Relaxed structures: HfZrW2Mo2

Hydrostatic pressure was applied to HfZrW2Mo2. The atoms and the lattice relaxed at each pressure.

HfZrW2Mo2 (Imm2), relaxed in r2SCAN (VASP):
{"group": "Imm2", "cell": {"a": 5.347, "b": 5.391, "c": 7.593}, "sites": [["Hf", "2b", 0, 0.5, 0.25], ["Mo", "4c", 0.25, 0, 0.375], ["W", "4d", 0, 0.2499, 0.625], ["Zr", "2a", 0, 0, 0]]}

HfZrW2Mo2 (Imm2), at 3 GPa, relaxed in r2SCAN (VASP):
{"group": "Imm2", "cell": {"a": 5.322, "b": 5.368, "c": 7.559}, "sites": [["Hf", "2b", 0, 0.5, 0.25], ["Mo", "4c", 0.25, 0.5, 0.875], ["W", "4d", 0, 0.2499, 0.625], ["Zr", "2a", 0, 0, 0]]}

HfZrW2Mo2 (Imm2), at 3 GPa, relaxed in PBEsol (VASP):
{"group": "Imm2", "cell": {"a": 5.281, "b": 5.334, "c": 7.505}, "sites": [["Hf", "2b", 0, 0.5, 0.2499], ["Mo", "4c", 0.25, 0.5, 0.875], ["W", "4d", 0, 0.2499, 0.625], ["Zr", "2a", 0, 0, 0.0001]]}

HfZrW2Mo2 (Imm2), at 6 GPa, relaxed in r2SCAN (VASP):
{"group": "Imm2", "cell": {"a": 5.298, "b": 5.347, "c": 7.526}, "sites": [["Hf", "2b", 0, 0.5, 0.25], ["Mo", "4c", 0.25, 0.5, 0.875], ["W", "4d", 0, 0.2499, 0.625], ["Zr", "2a", 0, 0, 0]]}

HfZrW2Mo2 (Imm2), at 6 GPa, relaxed in PBEsol (VASP):
{"group": "Imm2", "cell": {"a": 5.258, "b": 5.313, "c": 7.473}, "sites": [["Hf", "2b", 0, 0.5, 0.2499], ["Mo", "4c", 0.25, 0.5, 0.875], ["W", "4d", 0, 0.25, 0.625], ["Zr", "2a", 0, 0, 0.0001]]}

HfZrW2Mo2 (Imm2), at 9 GPa, relaxed in r2SCAN (VASP):
{"group": "Imm2", "cell": {"a": 5.275, "b": 5.326, "c": 7.495}, "sites": [["Hf", "2b", 0, 0.5, 0.25], ["Mo", "4c", 0.25, 0.5, 0.875], ["W", "4d", 0, 0.2499, 0.625], ["Zr", "2a", 0, 0, 0]]}

HfZrW2Mo2 (Imm2), at 9 GPa, relaxed in PBEsol (VASP):
{"group": "Imm2", "cell": {"a": 5.235, "b": 5.293, "c": 7.443}, "sites": [["Hf", "2b", 0, 0.5, 0.2499], ["Mo", "4c", 0.25, 0.5, 0.875], ["W", "4d", 0, 0.25, 0.625], ["Zr", "2a", 0, 0, 0.0001]]}
